Relaxed structures: Cr5Co

Films of Cr5Co with (100) faces were cut to different thicknesses. Each has the bulk's composition, and bare surfaces. Indices refer to the conventional cell of the ordered crystal (Cmmm). On the cubic axes of the simpler crystal in which Cr and Co aren't told apart, (100) is of the type {110}. The in-plane lattice was held at the bulk's, and all atoms relaxed.

The (100) surface of Cr5Co (Cmmm), 4.0 Å film, spin-polarized, relaxed in PBEsol (doubtful):
12
Lattice="2.8402 0 0 0 11.8735 0 0 0 14.9807" pbc="T T F"
Cr 0 5.937 6.491
Co 1.42 0 6.586
Cr 0 1.962 6.611
Cr 1.42 4 6.598
Cr 1.42 7.873 6.598
Cr 0 9.911 6.611
Cr 1.42 1.937 8.383
Cr 0 3.975 8.369
Co 1.42 5.937 8.395
Cr 0 7.899 8.369
Cr 1.42 9.937 8.383
Cr 0 0 8.49

The (100) surface of Cr5Co (Cmmm), 5.9 Å film, spin-polarized, relaxed in PBEsol (doubtful):
18
Lattice="2.8402 0 0 0 11.8735 0 0 0 16.9614" pbc="T T F"
Cr 0 5.937 6.498
Co 1.42 0 6.598
Cr 0 2.007 6.556
Cr 1.42 3.98 6.55
Cr 1.42 7.894 6.55
Cr 0 9.866 6.556
Cr 0 0 8.481
Cr 1.42 1.963 8.481
Cr 0 3.958 8.481
Co 1.42 5.937 8.481
Cr 0 7.916 8.481
Cr 1.42 9.911 8.481
Co 1.42 0 10.364
Cr 0 2.007 10.406
Cr 1.42 3.98 10.411
Cr 1.42 7.894 10.411
Cr 0 9.866 10.406
Cr 0 5.937 10.463

The (100) surface of Cr5Co (Cmmm), 7.9 Å film, spin-polarized, relaxed in PBEsol (doubtful):
24
Lattice="2.8402 0 0 0 11.8735 0 0 0 18.942" pbc="T T F"
Cr 0 5.937 6.481
Co 1.42 0 6.553
Cr 0 2.02 6.559
Cr 1.42 3.991 6.582
Cr 1.42 7.883 6.582
Cr 0 9.854 6.559
Cr 0 0 8.444
Cr 1.42 1.955 8.469
Cr 0 3.954 8.485
Co 1.42 5.937 8.501
Cr 0 7.92 8.485
Cr 1.42 9.918 8.469
Co 1.42 0 10.441
Cr 0 1.983 10.457
Cr 1.42 3.982 10.473
Cr 0 5.937 10.498
Cr 1.42 7.892 10.473
Cr 0 9.89 10.457
Cr 1.42 1.946 12.36
Cr 0 3.917 12.383
Co 1.42 5.937 12.389
Cr 0 7.957 12.383
Cr 1.42 9.927 12.36
Cr 0 0 12.461
